Relaxed structures from a DFT study of La on W's site in WO3 (P21/c)

They can include metastable forms and reference structures, such as a clean host or a free molecule. Learned potentials proposed many of the starting structures, and made any amorphous part.

A periodic cell (LaO48W15, charge -3), relaxed in r2SCAN:
64
Lattice="0 -10.3897 0 10.5708 0 0.0118 5.0934 -5.1948 7.7434" pbc="T T T"
O 3.854 -6.92 0.026
O 9.375 -6.916 0.033
O 2.477 -10.939 1.425
O 9.937 -10.276 1.46
La 1.238 -9.041 1.601
O 7.695 -5.331 1.562
O 5.02 -4.913 1.58
O 4.951 -10.121 1.74
W 6.525 -9.235 1.681
O 2.381 -5.503 1.726
O 10.27 -4.915 1.706
W 1.279 -4.039 1.682
W 6.525 -3.879 1.72
O 7.548 -10.691 1.799
O 5.611 -7.466 2.091
W 3.826 -11.797 2.224
W 9.302 -11.77 2.236
O 8.105 -8.043 2.163
O 8.111 -2.806 2.241
O 10.847 -2.381 2.165
O 5.496 -2.325 2.206
W 4.041 -6.544 2.269
W 9.091 -6.516 2.278
O 2.875 -2.98 2.266
O 10.692 -7.236 2.529
O 3.099 -7.999 2.553
O 6.492 -9.371 3.825
O 6.494 -4.269 3.767
O 11.782 -4.24 3.842
O 3.702 -11.269 3.91
O 9.351 -11.286 3.939
O 11.777 -9.669 4.05
O 8.834 -6.051 3.958
O 4.083 -5.997 3.95
O 7.721 -12.796 5.229
O 4.843 -13.16 5.28
W 6.446 -14.073 5.536
O 10.204 -7.981 5.474
O 12.931 -7.629 5.458
O 10.236 -13.207 5.605
O 12.871 -12.816 5.597
W 6.46 -9.049 5.554
W 11.732 -8.98 5.646
O 4.948 -7.999 5.557
O 7.6 -7.638 5.616
W 11.756 -3.86 5.564
O 5.338 -10.6 6.005
O 7.919 -10.273 6.003
O 10.608 -5.406 5.981
O 13.218 -5.063 6.038
W 9.142 -11.651 6.077
W 14.401 -11.637 6.08
W 9.085 -6.408 6.08
W 14.462 -6.425 6.078
O 13.232 -10.253 6.222
O 5.332 -5.341 6.182
O 7.914 -5.027 6.175
O 10.58 -10.571 6.259
O 6.409 -13.478 7.257
O 11.708 -14.078 7.683
O 6.457 -8.848 7.696
O 11.71 -8.62 7.716
O 14.29 -6.964 7.733
O 9.212 -6.925 7.747

A periodic cell (LaO48W15, charge -1), relaxed in r2SCAN:
64
Lattice="0 -10.3897 0 10.5708 0 0.0118 5.0934 -5.1948 7.7434" pbc="T T T"
O 9.395 -6.889 0.016
O 3.851 -1.559 0.005
O 3.805 -6.849 0.068
O 6.675 -3.537 0.111
O 9.197 -1.637 0.055
O 2.826 -0.832 0.746
O 10.021 -10.209 1.593
O 7.74 -5.551 1.612
W 6.373 -9.068 1.729
O 5.087 -4.97 1.688
O 10.287 -4.974 1.72
W 11.695 -3.836 1.727
O 4.901 -10.152 1.757
O 2.359 -5.398 1.809
O 7.467 -10.715 1.895
La 1.569 -9.508 1.861
W 6.732 -4.101 1.92
W 9.314 -6.741 2.02
O 8.178 -8.136 2.103
O 5.562 -7.507 2.109
W 9.048 -11.577 2.233
O 10.857 -7.516 2.247
O 2.888 -2.933 2.224
O 8.207 -2.911 2.225
O 10.821 -2.306 2.15
W 4.046 -1.538 2.222
W 3.835 -6.363 2.263
O 5.59 -2.375 2.299
O 3.104 -7.97 2.485
O 3.661 -11.281 3.842
O 6.487 -9.321 3.839
O 6.567 -4.303 3.807
O 9.124 -6.227 3.854
O 11.77 -4.149 3.871
O 9.258 -11.31 3.97
O 3.973 -5.986 3.981
O 11.736 -9.539 4.235
O 4.799 -13.151 5.336
O 7.554 -12.668 5.391
O 12.811 -12.695 5.618
W 6.569 -9.049 5.581
O 4.883 -8.031 5.623
O 7.512 -7.509 5.567
O 12.816 -7.495 5.624
W 11.869 -3.862 5.607
W 6.377 -14.003 5.674
O 10.186 -13.219 5.683
W 9.084 -6.281 5.714
O 10.087 -7.981 5.793
O 5.338 -10.607 5.945
W 11.686 -8.881 5.882
O 7.994 -4.905 5.946
W 14.374 -11.543 6.038
O 7.959 -10.16 6.002
O 10.64 -5.411 5.965
O 13.269 -4.95 6.036
W 9.215 -11.705 6.112
W 14.528 -6.496 6.092
O 5.361 -5.38 6.114
O 13.279 -10.152 6.237
O 10.59 -10.59 6.324
O 6.405 -13.8 7.44
O 11.663 -14.071 7.722
O 6.395 -8.808 7.708

A periodic cell (LaO48W15, charge +1), relaxed in r2SCAN:
64
Lattice="0 -10.3897 0 10.5708 0 0.0118 5.0934 -5.1948 7.7434" pbc="T T T"
O 9.237 -1.517 0.011
O 9.254 -6.96 0.078
O 2.427 -10.843 1.425
O 7.737 -5.188 1.528
O 5.021 -10.341 1.622
O 10.471 -10.083 1.553
O 5.152 -4.854 1.557
W 6.401 -9.189 1.658
O 10.289 -5.067 1.702
W 1.144 -3.983 1.69
O 7.767 -10.416 1.762
O 2.312 -5.795 1.821
W 3.78 -1.529 1.794
La 1.817 -8.633 1.852
O 4.824 -7.817 2.008
O 10.822 -2.405 1.994
W 9.445 -11.387 2.074
W 4.101 -6.142 2.118
W 6.808 -3.68 2.081
O 2.883 -3.084 2.12
O 7.629 -7.747 2.195
W 9.002 -6.535 2.215
O 8.211 -2.61 2.206
O 5.471 -2.36 2.27
O 10.397 -7.598 2.429
O 3.507 -11.158 3.799
O 9.472 -11.222 3.828
O 3.087 -9.774 3.809
O 6.329 -9.362 3.779
O 6.659 -4.194 3.808
O 11.791 -4.229 3.795
O 4.08 -6.039 3.884
O 8.902 -6.025 3.932
O 12.23 -9.681 4.077
O 4.848 -13.079 5.251
O 7.675 -12.738 5.321
O 10.297 -7.939 5.408
W 6.442 -9.267 5.53
O 12.969 -7.558 5.516
O 10.301 -13.138 5.563
O 12.828 -12.754 5.622
O 7.585 -7.595 5.582
W 11.764 -4.028 5.552
W 6.234 -14.108 5.739
O 5.048 -7.925 5.685
O 8.027 -10.144 5.785
W 9.095 -11.791 5.91
O 5.31 -10.639 5.933
W 8.919 -6.426 5.908
O 10.607 -5.402 5.935
W 11.612 -8.989 6.034
W 14.407 -6.572 6.002
O 5.349 -5.269 6.039
O 13.301 -4.94 5.974
W 14.197 -11.668 6.14
O 10.645 -10.506 6.15
O 7.975 -4.962 6.202
O 13.308 -10.143 6.357
O 6.382 -13.511 7.39
O 11.621 -14.038 7.683
O 8.921 -11.934 7.655
O 6.494 -9.032 7.698
O 11.699 -8.497 7.746
O 9.16 -7.007 7.69

A periodic cell (LaO48W15, charge +3), relaxed in r2SCAN:
64
Lattice="0 -10.3897 0 10.5708 0 0.0118 5.0934 -5.1948 7.7434" pbc="T T T"
O 3.885 -6.893 0.112
O 9.515 -6.938 0.054
O 4.17 -1.823 0.061
O 9.19 -1.821 0.052
O 0.344 -7.105 0.432
O 2.844 -10.639 1.445
La 1.012 -9.45 1.495
O 7.629 -5.441 1.522
O 9.346 -10.148 1.57
O 4.95 -4.978 1.556
W 6.386 -3.94 1.573
O 7.94 -10.535 1.664
O 5.343 -10.287 1.678
W 6.522 -8.958 1.716
O 10.234 -4.78 1.691
W 1.257 -3.927 1.673
O 2.35 -5.387 1.766
O 10.808 -7.204 1.88
W 3.98 -11.81 2.131
O 5.468 -7.534 2.141
O 10.919 -2.152 2.095
W 9.018 -6.326 2.248
O 8.115 -3.038 2.244
O 5.635 -2.399 2.238
O 2.778 -7.991 2.307
O 8.158 -7.921 2.306
W 3.792 -6.573 2.255
O 2.893 -2.832 2.253
W 9.179 -1.629 2.295
O 6.479 -4.479 3.731
O 6.563 -9.41 3.814
O 11.75 -4.16 3.838
O 3.935 -11.329 3.906
O 11.698 -9.657 3.868
O 9.132 -5.969 3.943
O 9.165 -11.583 3.98
O 3.957 -6.137 3.951
O 10.293 -7.932 5.441
W 6.464 -3.985 5.397
W 6.581 -9.024 5.524
W 11.719 -9.048 5.518
O 13.008 -7.775 5.462
O 7.757 -7.67 5.51
O 5.046 -13.24 5.556
O 7.661 -13.048 5.61
O 13.029 -12.903 5.564
O 5.07 -7.95 5.586
W 11.814 -3.857 5.57
O 10.306 -13.198 5.692
W 3.901 -11.577 5.795
O 5.34 -10.556 6.023
O 7.892 -10.361 6.023
O 13.208 -10.359 6.124
W 14.439 -6.518 6.131
W 9.178 -6.438 6.148
O 10.609 -5.357 6.122
O 13.185 -5.173 6.058
W 9.148 -11.706 6.153
O 10.553 -10.575 6.162
O 5.318 -5.318 6.341
O 7.858 -5.15 6.269
O 11.674 -8.709 7.629
O 11.843 -13.903 7.739
O 6.517 -8.779 7.71

A periodic cell (LaO48W15, charge -2, atomic moments summing to 0.9 μB), relaxed in r2SCAN:
64
Lattice="0 -10.3897 0 10.5708 0 0.0118 5.0934 -5.1948 7.7434" pbc="T T T"
O 3.874 -6.922 0.01
O 4.11 -1.713 0.02
O 9.288 -6.836 0.086
O 2.488 -10.909 1.495
O 9.98 -10.282 1.485
La 1.25 -9 1.469
O 5.016 -4.9 1.54
O 7.67 -5.307 1.585
W 6.522 -3.854 1.615
W 6.525 -9.236 1.695
O 2.382 -5.501 1.722
O 10.266 -4.93 1.749
W 1.274 -4.048 1.692
O 7.568 -10.678 1.8
O 4.959 -10.135 1.785
O 5.606 -7.466 2.1
W 9.302 -11.773 2.235
O 8.079 -8.023 2.184
O 8.089 -2.805 2.223
O 10.838 -2.395 2.173
O 5.505 -2.339 2.207
W 3.834 -11.808 2.253
W 4.05 -6.529 2.266
W 9.082 -6.512 2.306
O 2.876 -2.981 2.253
O 3.071 -7.972 2.495
O 10.653 -7.291 2.545
O 6.506 -9.37 3.845
O 6.45 -4.301 3.767
O 9.344 -11.306 3.942
O 11.809 -4.242 3.86
O 3.74 -11.356 3.966
O 11.76 -9.626 3.959
O 4.095 -5.999 3.953
O 8.817 -6.036 3.995
O 7.779 -12.88 5.222
O 4.898 -13.208 5.409
O 12.932 -7.623 5.41
O 10.19 -7.965 5.46
W 6.578 -3.802 5.466
O 10.27 -13.199 5.611
O 12.902 -12.828 5.63
W 6.473 -9.071 5.574
W 11.743 -8.966 5.561
O 4.944 -8.016 5.561
W 11.793 -3.877 5.582
O 7.588 -7.627 5.66
O 5.327 -10.6 6.029
O 7.916 -10.305 5.986
O 10.582 -5.398 5.992
O 13.22 -5.085 6.044
W 9.192 -11.655 6.064
W 14.38 -11.611 6.123
W 9.104 -6.444 6.088
W 14.494 -6.446 6.077
O 10.601 -10.553 6.222
O 13.224 -10.22 6.176
O 5.361 -5.364 6.197
O 7.898 -4.988 6.258
O 6.155 -13.288 7.133
O 11.707 -8.585 7.647
O 11.696 -14.092 7.695
O 6.436 -8.866 7.704
O 14.295 -6.963 7.732

A periodic cell (LaO48W15, atomic moments summing to 0.9 μB), relaxed in r2SCAN:
64
Lattice="0 -10.3897 0 10.5708 0 0.0118 5.0934 -5.1948 7.7434" pbc="T T T"
O 3.907 -1.503 0.01
O 3.794 -6.835 0.079
O 6.617 -3.506 0.142
O 9.198 -1.628 0.065
O 2.915 -0.875 0.629
O 9.989 -10.193 1.618
O 7.735 -5.574 1.556
W 6.385 -9.068 1.736
O 5.09 -4.977 1.707
O 10.285 -4.976 1.658
W 11.67 -3.829 1.718
O 4.85 -10.176 1.763
O 2.364 -5.342 1.821
O 7.433 -10.737 1.91
La 1.528 -9.504 1.944
W 9.319 -6.776 1.859
W 6.75 -4.132 1.952
O 8.165 -8.151 2.075
O 5.536 -7.539 2.104
O 10.815 -2.287 2.149
W 9.031 -11.582 2.238
O 8.209 -2.933 2.218
O 2.879 -2.82 2.183
W 4.113 -11.897 2.311
O 10.836 -7.511 2.308
W 3.82 -6.346 2.26
O 3.086 -7.96 2.447
O 5.608 -2.376 2.441
O 9.083 -6.136 3.732
O 6.489 -9.306 3.849
O 6.592 -4.338 3.81
O 3.669 -11.259 3.923
O 11.775 -4.117 3.855
O 9.241 -11.326 3.974
O 3.958 -6.005 3.982
O 11.768 -9.566 4.291
O 4.824 -13.164 5.352
O 7.552 -12.678 5.423
W 9.09 -6.263 5.506
O 12.814 -12.704 5.642
W 6.583 -9.039 5.593
O 4.889 -8.033 5.633
O 7.542 -7.491 5.579
W 11.871 -3.868 5.598
W 6.389 -14.026 5.709
O 10.189 -13.223 5.705
O 10.073 -7.966 5.735
O 12.808 -7.506 5.66
W 11.657 -8.87 5.929
O 10.642 -5.436 5.926
O 8.019 -4.912 5.926
W 14.377 -11.524 5.987
O 5.343 -10.6 5.95
O 7.956 -10.153 6.005
O 13.265 -4.955 6.027
W 9.214 -11.716 6.123
W 14.524 -6.505 6.098
O 5.363 -5.395 6.108
O 10.575 -10.584 6.344
O 13.286 -10.164 6.294
O 6.422 -13.855 7.473
O 11.645 -14.108 7.733
O 14.527 -12.16 7.728
O 6.402 -8.775 7.705

A periodic cell (LaO48W15, charge +2, atomic moments summing to 0.8 μB), relaxed in r2SCAN:
64
Lattice="0 -10.3897 0 10.5708 0 0.0118 5.0934 -5.1948 7.7434" pbc="T T T"
O 9.091 -1.869 0.032
O 3.995 -6.857 0.122
O 2.795 -10.635 1.489
O 7.66 -5.374 1.495
O 4.93 -4.966 1.529
W 6.441 -4.006 1.529
O 7.919 -10.527 1.625
O 9.348 -10.183 1.565
La 1.043 -9.277 1.558
O 5.332 -10.263 1.745
W 6.515 -8.915 1.709
O 2.33 -5.409 1.71
O 10.26 -4.793 1.727
W 1.292 -3.904 1.672
O 10.835 -2.17 2.143
W 3.981 -11.773 2.215
O 8.115 -7.926 2.189
O 5.47 -7.495 2.197
W 9.203 -6.416 2.235
O 2.843 -2.837 2.216
O 5.573 -2.447 2.198
O 10.747 -7.291 2.291
W 3.818 -6.513 2.28
O 8.062 -2.993 2.304
O 2.845 -7.959 2.373
W 9.14 -1.601 2.36
O 6.42 -4.54 3.74
O 6.612 -9.38 3.828
O 3.893 -11.344 3.921
O 11.658 -9.726 3.919
O 9.027 -6.007 3.933
O 11.768 -4.152 3.852
O 3.939 -6.04 3.971
O 9.059 -11.561 4.069
O 4.961 -13.28 5.415
O 10.237 -7.972 5.429
O 12.913 -7.662 5.354
W 6.234 -4.161 5.421
W 6.497 -9.015 5.535
W 11.692 -9.038 5.532
O 10.198 -13.177 5.625
O 12.939 -12.817 5.571
O 4.974 -7.982 5.551
O 7.654 -7.621 5.581
W 11.763 -3.797 5.571
O 7.48 -12.912 5.945
O 5.418 -10.606 6.002
O 10.615 -5.346 6.04
W 14.441 -11.572 6.056
O 8.003 -10.26 6.075
O 13.293 -10.196 6.104
W 14.259 -6.579 6.109
W 9.133 -6.396 6.065
O 13.194 -5.095 6.11
O 7.881 -5.008 6.132
W 9.257 -11.571 6.196
O 10.73 -10.584 6.288
O 5.293 -5.453 6.298
O 6.881 -13.244 7.099
O 11.687 -8.638 7.597
O 11.721 -13.873 7.714
O 14.483 -12.041 7.75
O 6.452 -8.757 7.7
O 9.211 -6.911 7.724

A periodic cell (LaO48W15, charge +2, atomic moments summing to 0.9 μB), relaxed in r2SCAN:
64
Lattice="0 -10.3897 0 10.5708 0 0.0118 5.0934 -5.1948 7.7434" pbc="T T T"
O 9.198 -1.509 0.021
O 9.195 -7.013 0.131
O 6.559 -3.226 0.051
O 5.125 -10.45 1.49
O 10.561 -10.141 1.529
O 7.788 -5.116 1.534
W 3.857 -1.657 1.544
O 2.574 -10.839 1.602
O 10.348 -5.142 1.644
O 5.195 -4.887 1.574
W 6.376 -9.194 1.653
W 1.143 -3.979 1.677
O 7.84 -10.32 1.793
La 1.787 -8.598 1.791
O 2.355 -5.852 1.856
O 4.754 -7.897 2.001
O 10.789 -2.45 1.976
W 9.447 -11.362 2.071
W 8.992 -6.57 2.113
W 4.134 -6.168 2.14
W 6.803 -3.673 2.135
O 2.895 -3.121 2.074
O 7.562 -7.669 2.246
O 8.156 -2.547 2.255
O 5.433 -2.372 2.35
O 10.321 -7.674 2.47
O 9.519 -11.202 3.821
O 6.249 -9.395 3.78
O 6.662 -4.217 3.841
O 11.77 -4.242 3.798
O 3.073 -9.743 3.871
O 4.137 -6.07 3.905
O 8.956 -5.927 3.876
O 3.649 -10.941 3.992
O 12.276 -9.77 4.128
O 4.849 -13.037 5.261
O 7.693 -12.739 5.318
O 10.322 -7.888 5.394
O 7.574 -7.582 5.447
W 6.425 -9.288 5.533
O 12.984 -7.585 5.507
O 10.337 -13.096 5.563
O 12.845 -12.729 5.608
W 11.744 -4.045 5.551
W 6.22 -14.088 5.746
O 8.024 -10.131 5.749
O 5.06 -7.909 5.728
W 8.874 -6.383 5.677
W 9.106 -11.779 5.895
O 5.301 -10.639 6.001
W 14.406 -6.569 6.012
O 10.586 -5.369 5.982
O 13.29 -4.943 5.96
W 11.596 -8.93 6.109
O 5.322 -5.221 6.088
W 14.169 -11.673 6.183
O 10.635 -10.437 6.176
O 7.941 -4.962 6.17
O 13.286 -10.141 6.419
O 6.378 -13.449 7.387
O 9.097 -7.129 7.546
O 8.946 -11.918 7.637
O 11.66 -13.983 7.702
O 6.526 -9.03 7.686

A periodic cell (LaO48W15, charge +3), relaxed in HSE06:
64
Lattice="0 -10.3897 0 10.5708 0 0.0118 5.0934 -5.1948 7.7434" pbc="T T T"
O 9.191 -1.773 0.043
O 9.521 -6.896 0.058
O 3.88 -6.828 0.105
O 4.181 -1.778 0.053
O 0.315 -7.127 0.442
O 2.888 -10.591 1.453
La 1.025 -9.452 1.528
O 9.352 -10.148 1.626
O 7.641 -5.415 1.559
O 4.974 -4.995 1.592
W 6.384 -3.945 1.57
O 7.974 -10.52 1.719
O 5.376 -10.307 1.719
W 6.524 -8.965 1.716
O 10.247 -4.795 1.735
W 1.255 -3.933 1.678
O 10.776 -7.213 1.845
O 2.371 -5.36 1.82
W 3.973 -11.804 2.113
O 5.447 -7.559 2.091
O 10.9 -2.168 2.067
W 9.012 -6.33 2.248
O 8.091 -3.013 2.197
O 2.86 -2.793 2.2
O 5.599 -2.416 2.196
O 2.764 -7.962 2.27
O 8.144 -7.908 2.272
W 3.795 -6.576 2.251
W 9.178 -1.637 2.289
O 6.477 -4.42 3.743
O 6.557 -9.353 3.819
O 3.931 -11.379 3.898
O 11.685 -9.625 3.88
O 3.98 -6.194 3.945
O 9.124 -6.022 3.938
O 11.745 -4.109 3.85
O 9.164 -11.647 3.972
W 6.467 -3.98 5.407
W 6.582 -9.023 5.524
W 11.724 -9.043 5.525
O 10.341 -7.894 5.467
O 13.046 -7.821 5.495
O 5.083 -13.204 5.583
O 13.072 -12.951 5.6
O 5.11 -7.914 5.625
O 7.801 -7.722 5.555
W 11.817 -3.85 5.572
O 10.344 -13.163 5.733
O 7.692 -13.091 5.654
W 3.902 -11.578 5.779
O 5.3 -10.52 5.987
O 7.85 -10.408 5.97
O 13.154 -5.217 6.007
W 9.143 -11.7 6.148
O 10.509 -10.54 6.122
O 13.176 -10.412 6.094
W 14.44 -6.511 6.124
W 9.178 -6.431 6.144
O 10.572 -5.323 6.088
O 7.829 -5.194 6.228
O 5.287 -5.286 6.313
O 11.66 -8.757 7.631
O 11.852 -13.962 7.747
O 6.513 -8.841 7.72

A periodic cell (LaO48W15, charge +2, net moment 1 μB), relaxed in HSE06:
64
Lattice="0 -10.3897 0 10.5708 0 0.0118 5.0934 -5.1948 7.7434" pbc="T T T"
O 9.091 -1.83 0.023
O 3.956 -6.81 0.11
O 2.835 -10.591 1.518
O 7.685 -5.338 1.524
O 4.966 -5 1.538
W 6.438 -4.006 1.522
O 9.363 -10.173 1.61
La 1.05 -9.283 1.588
O 7.963 -10.5 1.674
W 6.511 -8.924 1.709
W 1.286 -3.906 1.676
O 5.37 -10.29 1.785
O 2.356 -5.375 1.769
O 10.278 -4.794 1.768
O 10.813 -2.182 2.128
W 3.98 -11.772 2.203
O 8.091 -7.904 2.156
O 5.443 -7.529 2.15
W 9.192 -6.42 2.233
O 2.816 -2.798 2.17
O 5.544 -2.47 2.157
O 10.721 -7.29 2.252
W 3.815 -6.513 2.276
O 8.035 -2.955 2.275
O 2.831 -7.931 2.351
W 9.132 -1.601 2.359
O 6.397 -4.508 3.741
O 6.605 -9.325 3.835
O 3.909 -11.401 3.911
O 11.623 -9.711 3.932
O 9.015 -6.053 3.928
O 11.772 -4.098 3.863
O 3.96 -6.083 3.964
O 9.062 -11.61 4.064
O 12.95 -7.707 5.366
W 6.237 -4.166 5.414
O 5.009 -13.26 5.452
W 6.493 -9.011 5.537
W 11.691 -9.035 5.531
O 10.275 -7.941 5.453
O 12.975 -12.858 5.614
O 5.002 -7.96 5.584
O 7.685 -7.658 5.625
W 11.764 -3.792 5.575
O 10.226 -13.154 5.668
O 7.5 -12.957 6.004
W 14.443 -11.567 6.048
O 5.397 -10.584 5.97
O 7.977 -10.299 6.021
O 10.58 -5.325 5.998
O 13.269 -10.23 6.054
W 14.253 -6.579 6.102
W 9.133 -6.393 6.06
O 13.161 -5.135 6.073
O 7.849 -5.041 6.092
W 9.248 -11.565 6.19
O 10.695 -10.556 6.262
O 5.256 -5.43 6.266
O 6.92 -13.273 7.126
O 11.692 -8.674 7.599
O 11.719 -13.935 7.721
O 14.481 -11.983 7.739
O 6.446 -8.808 7.71
O 9.22 -6.857 7.718

A periodic cell (LaO48W15, charge +1), relaxed in HSE06:
64
Lattice="0 -10.3897 0 10.5708 0 0.0118 5.0934 -5.1948 7.7434" pbc="T T T"
O 9.268 -6.914 0.072
O 2.482 -10.797 1.387
O 7.764 -5.142 1.542
O 10.493 -10.127 1.583
O 5.174 -4.89 1.6
O 5.071 -10.366 1.685
W 6.406 -9.188 1.66
O 10.316 -5.099 1.749
W 1.127 -3.984 1.687
O 7.8 -10.367 1.819
W 3.776 -1.512 1.788
La 1.765 -8.622 1.878
O 2.344 -5.814 1.858
O 10.781 -2.442 1.933
O 4.793 -7.838 1.953
W 9.427 -11.391 2.075
O 7.567 -7.691 2.148
W 4.11 -6.17 2.128
W 6.787 -3.674 2.09
O 2.856 -3.042 2.077
W 8.969 -6.53 2.221
O 8.159 -2.573 2.175
O 5.435 -2.394 2.262
O 10.314 -7.632 2.408
O 9.484 -11.282 3.816
O 3.459 -11.152 3.79
O 3.061 -9.79 3.826
O 6.316 -9.277 3.793
O 6.667 -4.167 3.815
O 11.792 -4.168 3.786
O 4.11 -6.11 3.883
O 8.869 -6.064 3.934
O 12.254 -9.697 4.072
O 4.892 -13.036 5.281
O 7.717 -12.777 5.346
O 10.345 -7.895 5.417
W 6.444 -9.274 5.531
O 13.012 -7.597 5.535
W 11.769 -4.036 5.535
O 10.347 -13.101 5.609
O 7.628 -7.636 5.635
W 6.245 -14.101 5.743
O 12.864 -12.784 5.656
O 7.993 -10.185 5.729
O 5.092 -7.889 5.764
W 9.114 -11.794 5.906
O 5.276 -10.6 5.898
W 8.922 -6.44 5.915
O 10.58 -5.361 5.881
O 13.275 -4.973 5.911
W 11.62 -8.981 6.039
W 14.423 -6.579 6.005
O 5.315 -5.228 6.017
W 14.194 -11.668 6.14
O 10.616 -10.459 6.103
O 7.946 -5.007 6.171
O 13.276 -10.17 6.347
O 6.415 -13.541 7.392
O 8.945 -11.872 7.636
O 11.628 -14.106 7.691
O 6.504 -9.101 7.708
O 11.677 -8.528 7.744
O 9.206 -6.959 7.691
O 14.299 -6.653 7.746

A periodic cell (LaO48W15, net moment 1 μB), relaxed in HSE06:
64
Lattice="0 -10.3897 0 10.5708 0 0.0118 5.0934 -5.1948 7.7434" pbc="T T T"
O 3.905 -1.431 0.008
O 3.792 -6.78 0.072
O 6.609 -3.563 0.142
O 9.187 -1.573 0.06
O 2.943 -0.813 0.625
O 7.759 -5.555 1.591
O 9.988 -10.209 1.666
W 6.389 -9.076 1.735
O 5.114 -5.008 1.735
O 10.312 -5.002 1.685
W 11.67 -3.841 1.715
O 4.877 -10.194 1.809
W 9.313 -6.785 1.848
O 2.393 -5.31 1.87
O 7.445 -10.72 1.962
La 1.508 -9.5 1.952
O 8.151 -8.138 2.033
W 6.751 -4.14 1.955
O 5.524 -7.561 2.068
O 2.861 -2.773 2.147
O 10.788 -2.322 2.11
W 9.026 -11.589 2.244
O 8.178 -2.912 2.175
W 4.108 -11.892 2.313
O 10.807 -7.531 2.291
W 3.828 -6.352 2.259
O 3.079 -7.947 2.372
O 5.572 -2.398 2.408
O 9.082 -6.195 3.729
O 6.598 -4.295 3.803
O 3.659 -11.292 3.923
O 6.485 -9.251 3.861
O 11.773 -4.06 3.86
O 9.243 -11.391 3.971
O 3.965 -6.077 3.978
O 11.752 -9.523 4.3
O 4.856 -13.137 5.362
O 7.58 -12.703 5.448
W 9.09 -6.264 5.498
W 6.594 -9.033 5.594
O 7.576 -7.518 5.617
W 11.875 -3.866 5.593
W 6.395 -14.024 5.712
O 12.846 -12.736 5.684
O 4.92 -8.009 5.687
O 12.835 -7.541 5.696
O 10.218 -13.201 5.755
O 10.1 -7.926 5.776
O 5.318 -10.573 5.926
W 11.653 -8.868 5.936
O 10.609 -5.397 5.887
O 7.986 -4.952 5.898
W 14.381 -11.518 5.983
O 7.93 -10.179 5.965
O 13.232 -4.989 5.981
W 9.213 -11.719 6.123
W 14.525 -6.503 6.104
O 5.326 -5.363 6.085
O 10.543 -10.56 6.303
O 13.269 -10.194 6.269
O 6.429 -13.88 7.462
O 11.648 -14.168 7.744
O 14.54 -12.118 7.728
O 6.416 -8.827 7.716

A periodic cell (LaO48W15, charge -1), relaxed in HSE06:
64
Lattice="0 -10.3897 0 10.5708 0 0.0118 5.0934 -5.1948 7.7434" pbc="T T T"
O 9.397 -6.834 0.018
O 9.183 -1.587 0.049
O 3.864 -1.504 0.004
O 3.805 -6.795 0.064
O 6.673 -3.592 0.117
O 2.859 -0.782 0.735
O 10.023 -10.234 1.637
W 6.377 -9.075 1.725
O 7.761 -5.521 1.661
O 5.11 -4.997 1.721
W 11.692 -3.849 1.723
O 4.932 -10.174 1.788
O 10.313 -5.001 1.756
O 7.485 -10.691 1.945
La 1.557 -9.511 1.853
O 2.382 -5.373 1.853
W 6.727 -4.1 1.92
W 9.311 -6.746 2.025
O 8.166 -8.119 2.064
O 5.547 -7.531 2.069
O 10.797 -2.341 2.115
W 9.041 -11.587 2.245
O 10.833 -7.54 2.212
O 2.865 -2.89 2.184
O 8.175 -2.889 2.197
W 4.039 -1.529 2.213
W 3.839 -6.371 2.267
O 5.554 -2.388 2.273
O 3.103 -7.964 2.428
O 3.655 -11.304 3.829
O 6.485 -9.262 3.846
O 6.566 -4.255 3.808
O 9.132 -6.293 3.858
O 11.766 -4.093 3.879
O 9.262 -11.367 3.971
O 3.981 -6.043 3.98
O 11.704 -9.49 4.238
O 4.826 -13.122 5.35
O 7.58 -12.693 5.42
W 6.575 -9.046 5.578
O 7.545 -7.536 5.607
W 11.874 -3.854 5.605
W 6.38 -14.003 5.666
O 10.215 -13.195 5.734
O 12.846 -12.724 5.654
O 4.912 -8.005 5.671
O 12.84 -7.529 5.655
W 9.09 -6.284 5.71
O 10.116 -7.949 5.844
O 5.312 -10.575 5.916
W 11.683 -8.883 5.883
O 10.61 -5.377 5.931
O 7.971 -4.947 5.912
W 14.379 -11.535 6.041
O 7.931 -10.186 5.962
O 13.234 -4.983 5.992
W 9.212 -11.705 6.114
W 14.526 -6.493 6.095
O 5.325 -5.354 6.089
O 13.258 -10.183 6.206
O 10.558 -10.566 6.293
O 6.42 -13.842 7.419
O 11.673 -14.125 7.731
O 6.395 -8.862 7.716

A periodic cell (LaO48W15, charge -2, net moment 1 μB), relaxed in HSE06:
64
Lattice="0 -10.3897 0 10.5708 0 0.0118 5.0934 -5.1948 7.7434" pbc="T T T"
O 4.109 -1.675 0.012
O 9.289 -6.784 0.076
O 2.518 -10.876 1.519
O 9.98 -10.295 1.514
La 1.235 -9.006 1.47
O 7.69 -5.281 1.623
O 5.042 -4.922 1.566
W 6.521 -3.85 1.619
W 6.521 -9.238 1.702
W 1.269 -4.049 1.699
O 4.985 -10.156 1.815
O 2.41 -5.464 1.77
O 10.287 -4.943 1.78
O 7.588 -10.643 1.858
O 5.577 -7.498 2.078
O 10.814 -2.416 2.148
W 3.829 -11.81 2.249
W 9.299 -11.777 2.232
O 8.048 -7.989 2.151
O 2.856 -2.958 2.233
O 8.062 -2.776 2.186
O 5.487 -2.348 2.16
W 4.052 -6.531 2.264
W 9.068 -6.51 2.304
O 3.052 -7.952 2.445
O 10.624 -7.303 2.5
O 6.437 -4.258 3.77
O 9.345 -11.361 3.936
O 11.747 -9.588 3.949
O 6.496 -9.318 3.858
O 11.798 -4.191 3.877
O 3.76 -11.407 3.961
O 8.826 -6.076 3.994
O 4.109 -6.049 3.951
O 7.814 -12.917 5.253
O 4.938 -13.177 5.44
O 12.961 -7.658 5.434
O 10.225 -7.937 5.482
W 6.591 -3.81 5.47
W 6.477 -9.068 5.578
W 11.75 -8.969 5.552
O 4.979 -7.991 5.608
W 11.798 -3.873 5.59
O 10.312 -13.164 5.656
O 12.947 -12.871 5.663
O 7.629 -7.672 5.688
O 7.883 -10.343 5.947
O 5.294 -10.567 6.007
O 10.547 -5.363 5.972
O 13.187 -5.123 6.007
W 9.189 -11.647 6.061
W 14.381 -11.604 6.117
O 13.19 -10.26 6.131
W 9.115 -6.448 6.082
W 14.491 -6.441 6.076
O 10.569 -10.522 6.187
O 5.326 -5.341 6.171
O 7.864 -5.036 6.216
O 6.157 -13.319 7.128
O 11.708 -8.64 7.647
O 11.7 -14.144 7.707
O 8.969 -12.062 7.746
O 6.442 -8.911 7.718
O 14.286 -6.922 7.728
